Relaxed structures: In3Al3P5Sb

In In3Al3P5Sb, every Sb atom was replaced by As or Bi. Each began in the structure of In3Al3P5Sb, and the atoms and the lattice relaxed within its symmetry.

In3Al3P5Sb (Cm), relaxed in HSE06:
{"group": "Cm", "cell": {"a": 15.174, "b": 4.085, "c": 9.774, "beta": 105.47}, "sites": [["Al", "2a", 0.2108, 0.5, 0.9338], ["Al", "2a", 0.281, 0.5, 0.5582], ["Al", "2a", 0.3896, 0, 0.3015], ["In", "2a", 0.0605, 0, 0.6059], ["In", "2a", 0.1121, 0, 0.2218], ["In", "2a", 0.4452, 0, 0.8785], ["P", "2a", 0.0989, 0.5, 0.0618], ["P", "2a", 0.1626, 0.5, 0.6812], ["P", "2a", 0.2678, 0, 0.4183], ["P", "2a", 0.4282, 0.5, 0.7206], ["P", "2a", 0.4791, 0.5, 0.3431], ["Sb", "2a", 0.3143, 0, 0.0254]]}

In3Al3P5Sb (Cm), relaxed in r2SCAN+D4:
{"group": "Cm", "cell": {"a": 15.147, "b": 4.076, "c": 9.752, "beta": 105.54}, "sites": [["Al", "2a", 0.2107, 0.5, 0.9336], ["Al", "2a", 0.2809, 0.5, 0.5581], ["Al", "2a", 0.3896, 0, 0.3018], ["In", "2a", 0.0606, 0, 0.6059], ["In", "2a", 0.1119, 0, 0.2221], ["In", "2a", 0.4451, 0, 0.8786], ["P", "2a", 0.0991, 0.5, 0.0618], ["P", "2a", 0.1629, 0.5, 0.6811], ["P", "2a", 0.268, 0, 0.4185], ["P", "2a", 0.4281, 0.5, 0.7202], ["P", "2a", 0.4788, 0.5, 0.3428], ["Sb", "2a", 0.3143, 0, 0.0256]]}

In3Al3P5Sb (Cm), relaxed in HISS:
{"group": "Cm", "cell": {"a": 15.105, "b": 4.065, "c": 9.728, "beta": 105.51}, "sites": [["Al", "2a", 0.2107, 0.5, 0.9339], ["Al", "2a", 0.2808, 0.5, 0.5582], ["Al", "2a", 0.3897, 0, 0.301], ["In", "2a", 0.0603, 0, 0.6061], ["In", "2a", 0.112, 0, 0.222], ["In", "2a", 0.4455, 0, 0.8786], ["P", "2a", 0.0988, 0.5, 0.0624], ["P", "2a", 0.162, 0.5, 0.6809], ["P", "2a", 0.2677, 0, 0.4177], ["P", "2a", 0.4283, 0.5, 0.7211], ["P", "2a", 0.4796, 0.5, 0.3434], ["Sb", "2a", 0.3145, 0, 0.0247]]}

In3Al3P5As (Cm), relaxed in HSE06:
{"group": "Cm", "cell": {"a": 14.992, "b": 4.031, "c": 9.627, "beta": 105.57}, "sites": [["Al", "2a", 0.2203, 0.5, 0.9413], ["Al", "2a", 0.2804, 0.5, 0.556], ["Al", "2a", 0.3864, 0, 0.2864], ["As", "2a", 0.3128, 0, 0.0242], ["In", "2a", 0.0587, 0, 0.6086], ["In", "2a", 0.1127, 0, 0.222], ["In", "2a", 0.4412, 0, 0.8871], ["P", "2a", 0.1011, 0.5, 0.0601], ["P", "2a", 0.1641, 0.5, 0.6847], ["P", "2a", 0.2691, 0, 0.4148], ["P", "2a", 0.4259, 0.5, 0.7257], ["P", "2a", 0.4774, 0.5, 0.3392]]}

In3Al3P5As (Cm), relaxed in PBEsol:
{"group": "Cm", "cell": {"a": 14.947, "b": 4.023, "c": 9.601, "beta": 105.65}, "sites": [["Al", "2a", 0.2203, 0.5, 0.9409], ["Al", "2a", 0.2802, 0.5, 0.5556], ["Al", "2a", 0.3866, 0, 0.2868], ["As", "2a", 0.3128, 0, 0.0244], ["In", "2a", 0.0587, 0, 0.6086], ["In", "2a", 0.1126, 0, 0.2221], ["In", "2a", 0.4411, 0, 0.8873], ["P", "2a", 0.1012, 0.5, 0.0603], ["P", "2a", 0.1639, 0.5, 0.6842], ["P", "2a", 0.2691, 0, 0.4149], ["P", "2a", 0.4261, 0.5, 0.7259], ["P", "2a", 0.4775, 0.5, 0.3391]]}

In3Al3P5As (Cm), relaxed in r2SCAN:
{"group": "Cm", "cell": {"a": 15.009, "b": 4.032, "c": 9.631, "beta": 105.64}, "sites": [["Al", "2a", 0.2204, 0.5, 0.9414], ["Al", "2a", 0.2803, 0.5, 0.5559], ["Al", "2a", 0.3862, 0, 0.2861], ["As", "2a", 0.3127, 0, 0.0242], ["In", "2a", 0.0586, 0, 0.6086], ["In", "2a", 0.1126, 0, 0.2222], ["In", "2a", 0.4412, 0, 0.8874], ["P", "2a", 0.1014, 0.5, 0.0599], ["P", "2a", 0.1643, 0.5, 0.6848], ["P", "2a", 0.2694, 0, 0.415], ["P", "2a", 0.4258, 0.5, 0.7255], ["P", "2a", 0.4771, 0.5, 0.3388]]}

In3Al3P5As (Cm), relaxed in r2SCAN+D4:
{"group": "Cm", "cell": {"a": 14.965, "b": 4.02, "c": 9.602, "beta": 105.65}, "sites": [["Al", "2a", 0.2205, 0.5, 0.9413], ["Al", "2a", 0.2802, 0.5, 0.5558], ["Al", "2a", 0.3862, 0, 0.2862], ["As", "2a", 0.3127, 0, 0.0243], ["In", "2a", 0.0587, 0, 0.6086], ["In", "2a", 0.1126, 0, 0.2223], ["In", "2a", 0.4411, 0, 0.8875], ["P", "2a", 0.1014, 0.5, 0.0599], ["P", "2a", 0.1644, 0.5, 0.6847], ["P", "2a", 0.2693, 0, 0.415], ["P", "2a", 0.4258, 0.5, 0.7255], ["P", "2a", 0.4771, 0.5, 0.3388]]}

In3Al3P5As (Cm), relaxed in HISS:
{"group": "Cm", "cell": {"a": 14.921, "b": 4.011, "c": 9.583, "beta": 105.61}, "sites": [["Al", "2a", 0.2202, 0.5, 0.9414], ["Al", "2a", 0.2802, 0.5, 0.556], ["Al", "2a", 0.3865, 0, 0.286], ["As", "2a", 0.3131, 0, 0.0237], ["In", "2a", 0.0585, 0, 0.6087], ["In", "2a", 0.1126, 0, 0.2221], ["In", "2a", 0.4415, 0, 0.8871], ["P", "2a", 0.101, 0.5, 0.0606], ["P", "2a", 0.1635, 0.5, 0.6845], ["P", "2a", 0.269, 0, 0.4143], ["P", "2a", 0.426, 0.5, 0.7261], ["P", "2a", 0.4778, 0.5, 0.3395]]}

In3Al3P5Bi (Cm), relaxed in PBEsol:
{"group": "Cm", "cell": {"a": 15.184, "b": 4.095, "c": 9.799, "beta": 105.51}, "sites": [["Al", "2a", 0.2072, 0.5, 0.9305], ["Al", "2a", 0.2812, 0.5, 0.5588], ["Al", "2a", 0.3911, 0, 0.3085], ["Bi", "2a", 0.3147, 0, 0.0274], ["In", "2a", 0.0614, 0, 0.6045], ["In", "2a", 0.1118, 0, 0.2212], ["In", "2a", 0.4462, 0, 0.8754], ["P", "2a", 0.0981, 0.5, 0.0625], ["P", "2a", 0.1622, 0.5, 0.6794], ["P", "2a", 0.2671, 0, 0.4195], ["P", "2a", 0.4294, 0.5, 0.7187], ["P", "2a", 0.4797, 0.5, 0.3436]]}

In3Al3P5Bi (Cm), relaxed in r2SCAN+D4:
{"group": "Cm", "cell": {"a": 15.203, "b": 4.093, "c": 9.805, "beta": 105.48}, "sites": [["Al", "2a", 0.2075, 0.5, 0.9309], ["Al", "2a", 0.2811, 0.5, 0.5588], ["Al", "2a", 0.3909, 0, 0.3074], ["Bi", "2a", 0.3146, 0, 0.027], ["In", "2a", 0.0612, 0, 0.6049], ["In", "2a", 0.1118, 0, 0.2216], ["In", "2a", 0.4462, 0, 0.8756], ["P", "2a", 0.0983, 0.5, 0.062], ["P", "2a", 0.1625, 0.5, 0.68], ["P", "2a", 0.2676, 0, 0.4195], ["P", "2a", 0.4288, 0.5, 0.7184], ["P", "2a", 0.4795, 0.5, 0.3438]]}

In3Al3P5Bi (Cm), relaxed in HISS:
{"group": "Cm", "cell": {"a": 15.16, "b": 4.081, "c": 9.775, "beta": 105.45}, "sites": [["Al", "2a", 0.2077, 0.5, 0.9314], ["Al", "2a", 0.281, 0.5, 0.5589], ["Al", "2a", 0.391, 0, 0.3061], ["Bi", "2a", 0.3147, 0, 0.0259], ["In", "2a", 0.0608, 0, 0.6053], ["In", "2a", 0.1119, 0, 0.2215], ["In", "2a", 0.4466, 0, 0.8759], ["P", "2a", 0.0981, 0.5, 0.0626], ["P", "2a", 0.1616, 0.5, 0.6799], ["P", "2a", 0.2674, 0, 0.4186], ["P", "2a", 0.4289, 0.5, 0.7195], ["P", "2a", 0.4802, 0.5, 0.3444]]}

In3Al3P5As (Cm), held on the lattice of In3Al3P5Sb, relaxed in HSE06:
{"group": "Cm", "cell": {"a": 15.174, "b": 4.085, "c": 9.773, "beta": 105.47}, "sites": [["Al", "2a", 0.2202, 0.5, 0.9416], ["Al", "2a", 0.2805, 0.5, 0.5565], ["Al", "2a", 0.3863, 0, 0.286], ["As", "2a", 0.313, 0, 0.0238], ["In", "2a", 0.0587, 0, 0.6084], ["In", "2a", 0.1127, 0, 0.2216], ["In", "2a", 0.4415, 0, 0.8865], ["P", "2a", 0.101, 0.5, 0.0603], ["P", "2a", 0.1638, 0.5, 0.6851], ["P", "2a", 0.2691, 0, 0.4148], ["P", "2a", 0.4258, 0.5, 0.7258], ["P", "2a", 0.4775, 0.5, 0.3397]]}

In3Al3P5As (Cm), held on the lattice of In3Al3P5Sb, relaxed in PBEsol:
{"group": "Cm", "cell": {"a": 15.126, "b": 4.077, "c": 9.745, "beta": 105.56}, "sites": [["Al", "2a", 0.2202, 0.5, 0.9412], ["Al", "2a", 0.2803, 0.5, 0.5561], ["Al", "2a", 0.3864, 0, 0.2863], ["As", "2a", 0.313, 0, 0.0239], ["In", "2a", 0.0586, 0, 0.6084], ["In", "2a", 0.1126, 0, 0.2217], ["In", "2a", 0.4415, 0, 0.8867], ["P", "2a", 0.1011, 0.5, 0.0605], ["P", "2a", 0.1637, 0.5, 0.6847], ["P", "2a", 0.2691, 0, 0.4149], ["P", "2a", 0.4259, 0.5, 0.726], ["P", "2a", 0.4776, 0.5, 0.3396]]}

In3Al3P5As (Cm), held on the lattice of In3Al3P5Sb, relaxed in r2SCAN:
{"group": "Cm", "cell": {"a": 15.194, "b": 4.089, "c": 9.782, "beta": 105.52}, "sites": [["Al", "2a", 0.2204, 0.5, 0.9417], ["Al", "2a", 0.2804, 0.5, 0.5565], ["Al", "2a", 0.3861, 0, 0.2857], ["As", "2a", 0.3129, 0, 0.0238], ["In", "2a", 0.0586, 0, 0.6085], ["In", "2a", 0.1126, 0, 0.2218], ["In", "2a", 0.4415, 0, 0.8868], ["P", "2a", 0.1013, 0.5, 0.0601], ["P", "2a", 0.1641, 0.5, 0.6853], ["P", "2a", 0.2693, 0, 0.415], ["P", "2a", 0.4256, 0.5, 0.7256], ["P", "2a", 0.4772, 0.5, 0.3393]]}

In3Al3P5As (Cm), held on the lattice of In3Al3P5Sb, relaxed in r2SCAN+D4:
{"group": "Cm", "cell": {"a": 15.146, "b": 4.076, "c": 9.752, "beta": 105.54}, "sites": [["Al", "2a", 0.2204, 0.5, 0.9416], ["Al", "2a", 0.2803, 0.5, 0.5563], ["Al", "2a", 0.3861, 0, 0.2858], ["As", "2a", 0.3129, 0, 0.0239], ["In", "2a", 0.0586, 0, 0.6085], ["In", "2a", 0.1126, 0, 0.2219], ["In", "2a", 0.4415, 0, 0.8868], ["P", "2a", 0.1013, 0.5, 0.0601], ["P", "2a", 0.1641, 0.5, 0.6852], ["P", "2a", 0.2693, 0, 0.415], ["P", "2a", 0.4257, 0.5, 0.7256], ["P", "2a", 0.4772, 0.5, 0.3393]]}

In3Al3P5As (Cm), held on the lattice of In3Al3P5Sb, relaxed in HISS:
{"group": "Cm", "cell": {"a": 15.106, "b": 4.065, "c": 9.728, "beta": 105.52}, "sites": [["Al", "2a", 0.2201, 0.5, 0.9416], ["Al", "2a", 0.2803, 0.5, 0.5565], ["Al", "2a", 0.3865, 0, 0.2856], ["As", "2a", 0.3133, 0, 0.0232], ["In", "2a", 0.0585, 0, 0.6086], ["In", "2a", 0.1126, 0, 0.2217], ["In", "2a", 0.4417, 0, 0.8865], ["P", "2a", 0.1009, 0.5, 0.0608], ["P", "2a", 0.1632, 0.5, 0.6848], ["P", "2a", 0.2689, 0, 0.4142], ["P", "2a", 0.426, 0.5, 0.7262], ["P", "2a", 0.478, 0.5, 0.3401]]}
